Relaxed structures: Sc6Se2S3

Films of Sc6Se2S3 with (010) faces were cut to different thicknesses. Each has the bulk's composition, and bare surfaces. Indices refer to the conventional cell of the ordered crystal (C2/m). The in-plane lattice was held at the bulk's, and all atoms relaxed.

Sc6Se2S3 (C2/m), relaxed in PBEsol:
{"group": "C2/m", "cell": {"a": 6.333, "b": 10.957, "c": 6.439, "beta": 109.3}, "sites": [["S", "2c", 0, 0, 0.5], ["S", "4h", 0, 0.3314, 0.5], ["Sc", "4i", 0.2441, 0.5, 0.7232], ["Sc", "8j", 0.243, 0.1674, 0.7312], ["Se", "4g", 0, 0.1654, 0]]}

The (010) surface of Sc6Se2S3 (C2/m), 5.5 Å film, relaxed in r2SCAN:
11
Lattice="6.4987 -0.0097 0 -2.1222 6.0468 0 0 0 16.6961" pbc="T T F"
Se -1.061 3.023 6.347
S 3.249 -0.005 6.476
Sc 1.085 1.357 6.826
Sc 3.291 4.681 6.826
Sc 4.297 1.499 8.348
S 2.188 3.019 8.348
Sc 0.08 4.538 8.348
Sc 1.085 1.357 9.87
Sc 3.291 4.681 9.87
S 3.249 -0.005 10.22
Se -1.061 3.023 10.35

The (010) surface of Sc6Se2S3 (C2/m), 5.5 Å film, relaxed in PBEsol:
11
Lattice="6.4386 0.0003 0 -2.0934 5.9774 0 0 0 16.6961" pbc="T T F"
Se -1.047 2.989 6.353
S 3.219 0 6.493
Sc 1.083 1.356 6.843
Sc 3.263 4.621 6.843
Sc 4.247 1.504 8.348
S 2.173 2.989 8.348
Sc 0.098 4.474 8.348
Sc 1.083 1.356 9.853
Sc 3.263 4.621 9.853
S 3.219 0 10.203
Se -1.047 2.989 10.343

The (010) surface of Sc6Se2S3 (C2/m), 11.0 Å film, relaxed in r2SCAN:
22
Lattice="6.4987 -0.0097 0 -2.1222 6.0468 0 0 0 22.1767" pbc="T T F"
Se -1.061 3.023 6.315
S 3.249 -0.005 6.426
Sc 1.026 1.322 6.869
Sc 3.35 4.715 6.869
Sc 4.268 1.478 8.235
Sc 0.109 4.559 8.235
S 2.188 3.019 8.292
Sc 1.205 1.549 10.129
Sc 3.171 4.488 10.129
S 3.249 -0.005 10.177
Se -1.061 3.023 10.176
Se 0 0 12.001
Sc 4.233 1.464 12.048
S 2.188 3.019 12
Sc 0.144 4.573 12.048
S 3.249 -0.005 13.884
Sc 1.17 1.536 13.941
Sc 3.207 4.501 13.941
Sc 4.411 1.691 15.307
Sc -0.035 4.346 15.307
S 2.188 3.019 15.751
Se 0 0 15.861

The (010) surface of Sc6Se2S3 (C2/m), 11.0 Å film, relaxed in PBEsol:
22
Lattice="6.4386 0.0003 0 -2.0934 5.9774 0 0 0 22.1767" pbc="T T F"
Se -1.047 2.989 6.36
S 3.219 0 6.478
Sc 1.038 1.33 6.913
Sc 3.308 4.648 6.913
Sc 4.211 1.487 8.285
S 2.173 2.989 8.333
Sc 0.135 4.491 8.285
S 3.219 0 10.174
Sc 1.2 1.549 10.158
Se -1.047 2.989 10.192
Sc 3.145 4.429 10.158
Se 0 0 11.985
Sc 4.191 1.44 12.019
S 2.173 2.989 12.003
Sc 0.154 4.538 12.019
S 3.219 0 13.843
Sc 1.181 1.502 13.891
Sc 3.164 4.476 13.891
Sc 4.354 1.659 15.264
Sc -0.009 4.319 15.264
S 2.173 2.989 15.699
Se 0 0 15.817

The (010) surface of Sc6Se2S3 (C2/m), 16.4 Å film, relaxed in r2SCAN:
33
Lattice="6.4987 -0.0097 0 -2.1222 6.0468 0 0 0 27.6573" pbc="T T F"
Se -1.061 3.023 6.286
S 3.249 -0.005 6.389
Sc 1.016 1.302 6.847
Sc 3.361 4.735 6.847
Sc 4.266 1.474 8.205
S 2.188 3.019 8.246
Sc 0.11 4.563 8.205
S 3.249 -0.005 10.134
Sc 1.191 1.536 10.084
Se -1.061 3.023 10.144
Sc 3.186 4.501 10.084
S 2.188 3.019 11.934
Se 0 0 11.998
Sc 4.22 1.461 11.98
Sc 0.157 4.576 11.98
S 3.249 -0.005 13.829
Sc 1.257 1.561 13.829
Sc 3.119 4.476 13.829
Se 0 0 15.66
Sc 4.22 1.461 15.677
S 2.188 3.019 15.723
Sc 0.157 4.576 15.677
S 3.249 -0.005 17.524
Se -1.061 3.023 17.513
Sc 1.191 1.536 17.573
Sc 3.186 4.501 17.573
S 2.188 3.019 19.411
Sc 4.266 1.474 19.452
Sc 0.11 4.563 19.452
Sc 1.016 1.302 20.81
Sc 3.361 4.735 20.81
S 3.249 -0.005 21.268
Se -1.061 3.023 21.371

The (010) surface of Sc6Se2S3 (C2/m), 16.4 Å film, relaxed in PBEsol:
33
Lattice="6.4386 0.0003 0 -2.0934 5.9774 0 0 0 27.6573" pbc="T T F"
Se -1.047 2.989 6.365
S 3.219 0 6.477
Sc 1.024 1.306 6.929
Sc 3.322 4.672 6.929
Sc 4.213 1.481 8.291
S 2.173 2.989 8.32
Sc 0.132 4.497 8.291
Sc 1.186 1.532 10.146
Sc 3.159 4.446 10.146
S 3.219 0 10.165
Se -1.047 2.989 10.193
Se 0 0 12.018
Sc 4.181 1.438 11.982
S 2.173 2.989 11.97
Sc 0.164 4.54 11.982
S 3.219 0 13.829
Sc 1.254 1.531 13.829
Sc 3.091 4.446 13.829
Se 0 0 15.639
Sc 4.181 1.438 15.675
S 2.173 2.989 15.687
Sc 0.164 4.54 15.675
S 3.219 0 17.492
Sc 1.186 1.532 17.511
Se -1.047 2.989 17.465
Sc 3.159 4.446 17.511
S 2.173 2.989 19.337
Sc 4.213 1.481 19.367
Sc 0.132 4.497 19.367
Sc 1.024 1.306 20.729
Sc 3.322 4.672 20.729
S 3.219 0 21.181
Se -1.047 2.989 21.292
